Relaxed structures: NaLiB2C2

A uniaxial stress strained NaLiB2C2 along [0001]. Positive strain is tensile. Indices refer to the conventional cell of the ordered crystal (P-6m2). The atoms and the rest of the lattice relaxed, so that the only stress is the imposed one.

NaLiB2C2 (P-6m2), relaxed in r2SCAN (VASP):
{"group": "P-6m2", "cell": {"a": 2.774, "c": 30.598}, "sites": [["B", "1c", "1/3", "2/3", 0], ["B", "1d", "1/3", "2/3", 0.5], ["B", "2h", "1/3", "2/3", 0.2718], ["B", "2i", "2/3", "1/3", 0.1357], ["B", "2i", "2/3", "1/3", 0.3858], ["C", "1e", "2/3", "1/3", 0], ["C", "1f", "2/3", "1/3", 0.5], ["C", "2h", "1/3", "2/3", 0.1357], ["C", "2h", "1/3", "2/3", 0.3857], ["C", "2i", "2/3", "1/3", 0.2717], ["Li", "2g", 0, 0, 0.3286], ["Li", "2g", 0, 0, 0.4429], ["Na", "2g", 0, 0, 0.0678], ["Na", "2g", 0, 0, 0.2036]]}

NaLiB2C2 (P-6m2), relaxed in PBEsol (VASP):
{"group": "P-6m2", "cell": {"a": 2.774, "c": 30.531}, "sites": [["B", "1c", "1/3", "2/3", 0], ["B", "1d", "1/3", "2/3", 0.5], ["B", "2h", "1/3", "2/3", 0.2727], ["B", "2i", "2/3", "1/3", 0.1361], ["B", "2i", "2/3", "1/3", 0.3862], ["C", "1e", "2/3", "1/3", 0], ["C", "1f", "2/3", "1/3", 0.5], ["C", "2h", "1/3", "2/3", 0.1361], ["C", "2h", "1/3", "2/3", 0.3862], ["C", "2i", "2/3", "1/3", 0.2726], ["Li", "2g", 0, 0, 0.3292], ["Li", "2g", 0, 0, 0.4431], ["Na", "2g", 0, 0, 0.0681], ["Na", "2g", 0, 0, 0.2042]]}

NaLiB2C2 (P-6m2), +1% uniaxial strain along [0001], relaxed in r2SCAN (VASP):
{"group": "P-6m2", "cell": {"a": 2.774, "c": 30.907}, "sites": [["B", "1c", "1/3", "2/3", 0], ["B", "1d", "1/3", "2/3", 0.5], ["B", "2h", "1/3", "2/3", 0.2713], ["B", "2i", "2/3", "1/3", 0.1355], ["B", "2i", "2/3", "1/3", 0.3855], ["C", "1e", "2/3", "1/3", 0], ["C", "1f", "2/3", "1/3", 0.5], ["C", "2h", "1/3", "2/3", 0.1355], ["C", "2h", "1/3", "2/3", 0.3855], ["C", "2i", "2/3", "1/3", 0.2712], ["Li", "2g", 0, 0, 0.3282], ["Li", "2g", 0, 0, 0.4427], ["Na", "2g", 0, 0, 0.0677], ["Na", "2g", 0, 0, 0.2032]]}

NaLiB2C2 (P-6m2), +1% uniaxial strain along [0001], relaxed in PBEsol (VASP):
{"group": "P-6m2", "cell": {"a": 2.774, "c": 30.837}, "sites": [["B", "1c", "1/3", "2/3", 0], ["B", "1d", "1/3", "2/3", 0.5], ["B", "2h", "1/3", "2/3", 0.2723], ["B", "2i", "2/3", "1/3", 0.136], ["B", "2i", "2/3", "1/3", 0.386], ["C", "1e", "2/3", "1/3", 0], ["C", "1f", "2/3", "1/3", 0.5], ["C", "2h", "1/3", "2/3", 0.136], ["C", "2h", "1/3", "2/3", 0.386], ["C", "2i", "2/3", "1/3", 0.2723], ["Li", "2g", 0, 0, 0.329], ["Li", "2g", 0, 0, 0.443], ["Na", "2g", 0, 0, 0.068], ["Na", "2g", 0, 0, 0.204]]}

NaLiB2C2 (P-6m2), +2% uniaxial strain along [0001], relaxed in r2SCAN (VASP):
{"group": "P-6m2", "cell": {"a": 2.774, "c": 31.213}, "sites": [["B", "1c", "1/3", "2/3", 0], ["B", "1d", "1/3", "2/3", 0.5], ["B", "2h", "1/3", "2/3", 0.2712], ["B", "2i", "2/3", "1/3", 0.1354], ["B", "2i", "2/3", "1/3", 0.3855], ["C", "1e", "2/3", "1/3", 0], ["C", "1f", "2/3", "1/3", 0.5], ["C", "2h", "1/3", "2/3", 0.1354], ["C", "2h", "1/3", "2/3", 0.3855], ["C", "2i", "2/3", "1/3", 0.2711], ["Li", "2g", 0, 0, 0.3282], ["Li", "2g", 0, 0, 0.4428], ["Na", "2g", 0, 0, 0.0677], ["Na", "2g", 0, 0, 0.2031]]}

NaLiB2C2 (P-6m2), +2% uniaxial strain along [0001], relaxed in PBEsol (VASP):
{"group": "P-6m2", "cell": {"a": 2.774, "c": 31.143}, "sites": [["B", "1c", "1/3", "2/3", 0], ["B", "1d", "1/3", "2/3", 0.5], ["B", "2h", "1/3", "2/3", 0.2721], ["B", "2i", "2/3", "1/3", 0.1358], ["B", "2i", "2/3", "1/3", 0.3858], ["C", "1e", "2/3", "1/3", 0], ["C", "1f", "2/3", "1/3", 0.5], ["C", "2h", "1/3", "2/3", 0.1358], ["C", "2h", "1/3", "2/3", 0.3858], ["C", "2i", "2/3", "1/3", 0.272], ["Li", "2g", 0, 0, 0.3288], ["Li", "2g", 0, 0, 0.4429], ["Na", "2g", 0, 0, 0.0679], ["Na", "2g", 0, 0, 0.2038]]}

NaLiB2C2 (P-6m2), +3% uniaxial strain along [0001], relaxed in r2SCAN (VASP):
{"group": "P-6m2", "cell": {"a": 2.774, "c": 31.519}, "sites": [["B", "1c", "1/3", "2/3", 0], ["B", "1d", "1/3", "2/3", 0.5], ["B", "2h", "1/3", "2/3", 0.2709], ["B", "2i", "2/3", "1/3", 0.1353], ["B", "2i", "2/3", "1/3", 0.3853], ["C", "1e", "2/3", "1/3", 0], ["C", "1f", "2/3", "1/3", 0.5], ["C", "2h", "1/3", "2/3", 0.1353], ["C", "2h", "1/3", "2/3", 0.3853], ["C", "2i", "2/3", "1/3", 0.2709], ["Li", "2g", 0, 0, 0.3279], ["Li", "2g", 0, 0, 0.4427], ["Na", "2g", 0, 0, 0.0677], ["Na", "2g", 0, 0, 0.203]]}

NaLiB2C2 (P-6m2), +3% uniaxial strain along [0001], relaxed in PBEsol (VASP):
{"group": "P-6m2", "cell": {"a": 2.774, "c": 31.448}, "sites": [["B", "1c", "1/3", "2/3", 0], ["B", "1d", "1/3", "2/3", 0.5], ["B", "2h", "1/3", "2/3", 0.2718], ["B", "2i", "2/3", "1/3", 0.1357], ["B", "2i", "2/3", "1/3", 0.3857], ["C", "1e", "2/3", "1/3", 0], ["C", "1f", "2/3", "1/3", 0.5], ["C", "2h", "1/3", "2/3", 0.1357], ["C", "2h", "1/3", "2/3", 0.3857], ["C", "2i", "2/3", "1/3", 0.2717], ["Li", "2g", 0, 0, 0.3286], ["Li", "2g", 0, 0, 0.4429], ["Na", "2g", 0, 0, 0.0679], ["Na", "2g", 0, 0, 0.2036]]}

NaLiB2C2 (P-6m2), +3% uniaxial strain along [0001], other dimensions held, relaxed in r2SCAN (VASP):
{"group": "P-6m2", "cell": {"a": 2.774, "c": 31.519}, "sites": [["B", "1c", "1/3", "2/3", 0], ["B", "1d", "1/3", "2/3", 0.5], ["B", "2h", "1/3", "2/3", 0.2709], ["B", "2i", "2/3", "1/3", 0.1353], ["B", "2i", "2/3", "1/3", 0.3853], ["C", "1e", "2/3", "1/3", 0], ["C", "1f", "2/3", "1/3", 0.5], ["C", "2h", "1/3", "2/3", 0.1353], ["C", "2h", "1/3", "2/3", 0.3853], ["C", "2i", "2/3", "1/3", 0.2709], ["Li", "2g", 0, 0, 0.328], ["Li", "2g", 0, 0, 0.4428], ["Na", "2g", 0, 0, 0.0677], ["Na", "2g", 0, 0, 0.203]]}

NaLiB2C2 (P-6m2), +3% uniaxial strain along [0001], other dimensions held, relaxed in PBEsol (VASP):
{"group": "P-6m2", "cell": {"a": 2.774, "c": 31.448}, "sites": [["B", "1c", "1/3", "2/3", 0], ["B", "1d", "1/3", "2/3", 0.5], ["B", "2h", "1/3", "2/3", 0.2718], ["B", "2i", "2/3", "1/3", 0.1357], ["B", "2i", "2/3", "1/3", 0.3857], ["C", "1e", "2/3", "1/3", 0], ["C", "1f", "2/3", "1/3", 0.5], ["C", "2h", "1/3", "2/3", 0.1357], ["C", "2h", "1/3", "2/3", 0.3857], ["C", "2i", "2/3", "1/3", 0.2718], ["Li", "2g", 0, 0, 0.3286], ["Li", "2g", 0, 0, 0.4429], ["Na", "2g", 0, 0, 0.0679], ["Na", "2g", 0, 0, 0.2036]]}
